Relaxed structures: Ag2AuVS4

One point defect at a time was put into Ag2AuVS4: V vacancy; Au vacancy; V-on-Au antisite. The perfect cell has 32 atoms. Its lattice was held, and the atoms relaxed.

Ag2AuVS4 (I-42m), relaxed in r2SCAN:
{"group": "I-42m", "cell": {"a": 5.602, "c": 11.16}, "sites": [["Ag", "4d", 0, 0.5, 0.25], ["Au", "2a", 0, 0, 0], ["S", "8i", 0.2255, 0.2255, 0.611], ["V", "2b", 0, 0, 0.5]]}

A neutral V vacancy in Ag2AuVS4 (I-42m), 32-atom cell, relaxed in r2SCAN:
{"group": "I-4m2", "cell": {"a": 7.922, "c": 22.321}, "sites": [["Ag", "16j", 0.2245, 0.2689, 0.619], ["Au", "4e", 0, 0, 0.2812], ["Au", "4f", 0, 0.5, 0.5273], ["S", "8i", 0, 0.2135, 0.5442], ["S", "8i", 0, 0.2226, 0.0567], ["S", "8i", 0, 0.2693, 0.8028], ["S", "8i", 0, 0.2847, 0.3109], ["V", "2a", 0, 0, 0], ["V", "2c", 0, 0.5, 0.25], ["V", "2d", 0, 0.5, 0.75]]}

A neutral V vacancy in Ag2AuVS4 (I-42m), 32-atom cell, relaxed in PBEsol:
{"group": "I-4m2", "cell": {"a": 7.824, "c": 21.994}, "sites": [["Ag", "16j", 0.2282, 0.2623, 0.6185], ["Au", "4e", 0, 0, 0.2589], ["Au", "4f", 0, 0.5, 0.5258], ["S", "8i", 0, 0.2093, 0.5446], ["S", "8i", 0, 0.2291, 0.0559], ["S", "8i", 0, 0.2681, 0.8052], ["S", "8i", 0, 0.2764, 0.3098], ["V", "2a", 0, 0, 0], ["V", "2c", 0, 0.5, 0.25], ["V", "2d", 0, 0.5, 0.75]]}

A neutral Au vacancy in Ag2AuVS4 (I-42m), 32-atom cell, relaxed in r2SCAN:
{"group": "I-4m2", "cell": {"a": 7.922, "c": 22.321}, "sites": [["Ag", "16j", 0.2439, 0.2504, 0.1228], ["Au", "2b", 0, 0, 0.5], ["Au", "2c", 0, 0.5, 0.25], ["Au", "2d", 0, 0.5, 0.75], ["S", "8i", 0, 0.2252, 0.3054], ["S", "8i", 0, 0.2258, 0.8058], ["S", "8i", 0, 0.273, 0.0531], ["S", "8i", 0, 0.2732, 0.5552], ["V", "4e", 0, 0, 0.2498], ["V", "4f", 0, 0.5, 0.0015]]}

A neutral Au vacancy in Ag2AuVS4 (I-42m), 32-atom cell, relaxed in PBEsol:
{"group": "I-4m2", "cell": {"a": 7.824, "c": 21.994}, "sites": [["Ag", "16j", 0.2421, 0.2508, 0.1227], ["Au", "2b", 0, 0, 0.5], ["Au", "2c", 0, 0.5, 0.25], ["Au", "2d", 0, 0.5, 0.75], ["S", "8i", 0, 0.2274, 0.3064], ["S", "8i", 0, 0.2282, 0.8069], ["S", "8i", 0, 0.2692, 0.0527], ["S", "8i", 0, 0.2711, 0.5567], ["V", "4e", 0, 0, 0.2497], ["V", "4f", 0, 0.5, 0.0009]]}

A neutral V-on-Au antisite in Ag2AuVS4 (I-42m), 32-atom cell, spin-polarized, relaxed in r2SCAN:
{"group": "I-4m2", "cell": {"a": 7.922, "c": 22.321}, "sites": [["Ag", "16j", 0.243, 0.2452, 0.8749], ["Au", "2b", 0, 0, 0.5], ["Au", "2c", 0, 0.5, 0.25], ["Au", "2d", 0, 0.5, 0.75], ["S", "8i", 0, 0.2225, 0.8023], ["S", "8i", 0, 0.229, 0.3084], ["S", "8i", 0, 0.2571, 0.0528], ["S", "8i", 0, 0.269, 0.5579], ["V", "2a", 0, 0, 0], ["V", "4e", 0, 0, 0.254], ["V", "4f", 0, 0.5, 0.505]]}

A neutral V-on-Au antisite in Ag2AuVS4 (I-42m), 32-atom cell, spin-polarized, relaxed in PBEsol:
{"group": "I-4m2", "cell": {"a": 7.824, "c": 21.994}, "sites": [["Ag", "16j", 0.243, 0.244, 0.1244], ["Au", "2b", 0, 0, 0.5], ["Au", "2c", 0, 0.5, 0.25], ["Au", "2d", 0, 0.5, 0.75], ["S", "8i", 0, 0.2249, 0.804], ["S", "8i", 0, 0.2313, 0.3092], ["S", "8i", 0, 0.2573, 0.0516], ["S", "8i", 0, 0.2691, 0.5587], ["V", "2a", 0, 0, 0], ["V", "4e", 0, 0, 0.2535], ["V", "4f", 0, 0.5, 0.5038]]}
